Relaxed structures: LiCl

The amount of S in strained LiCl was varied, by putting it in place of one Cl atom in cells of 54, 32 and 16 atoms. In each cell the atoms and the lattice normal to the strained plane relaxed.

S substituting for Cl in LiCl (R-3m), under +1% of biaxial strain in the (111) plane, 3.7% S, spin-polarized, relaxed in PBEsol (Quantum ESPRESSO):
{"group": "R-3m", "cell": {"a": 10.843, "c": 26.042}, "sites": [["Cl", "6c", 0, 0, 0.3331], ["Cl", "18f", 0, 0.3379, 0], ["Cl", "18h", 0.1106, 0.2213, 0.8904], ["Cl", "18h", 0.1108, 0.2216, 0.2214], ["Cl", "18h", 0.1109, 0.2218, 0.5556], ["Li", "3b", 0, 0, 0.5], ["Li", "6c", 0, 0, 0.1652], ["Li", "18g", 0, 0.3336, 0.5], ["Li", "18h", 0.1036, 0.5518, 0.7191], ["Li", "18h", 0.1106, 0.2212, 0.7227], ["Li", "18h", 0.1109, 0.2217, 0.3891], ["S", "3a", 0, 0, 0]]}

S substituting for Cl in LiCl (R-3m), under +1% of biaxial strain in the (111) plane, 6.25% S, spin-polarized, relaxed in PBEsol (Quantum ESPRESSO):
{"group": "R-3m", "cell": {"a": 14.457, "c": 8.647}, "sites": [["Cl", "9d", 0, 0.5, 0.5], ["Cl", "18g", 0, 0.2537, 0.5], ["Cl", "18h", 0.0823, 0.1647, 0.1707], ["Li", "3a", 0, 0, 0], ["Li", "9e", 0, 0.5, 0], ["Li", "18f", 0, 0.2483, 0], ["Li", "18h", 0.0861, 0.1722, 0.6574], ["S", "3b", 0, 0, 0.5]]}

S substituting for Cl in LiCl (R-3m), under +1% of biaxial strain in the (111) plane, 12.5% S, spin-polarized, relaxed in PBEsol (Quantum ESPRESSO) (doubtful):
{"group": "R-3m", "cell": {"a": 7.229, "c": 17.299}, "sites": [["Cl", "3b", 0, 0, 0.5], ["Cl", "9d", 0, 0.5, 0.5], ["Cl", "9e", 0, 0.5, 0], ["Li", "6c", 0, 0, 0.2496], ["Li", "18h", 0.0041, 0.5021, 0.2512], ["S", "3a", 0, 0, 0]]}
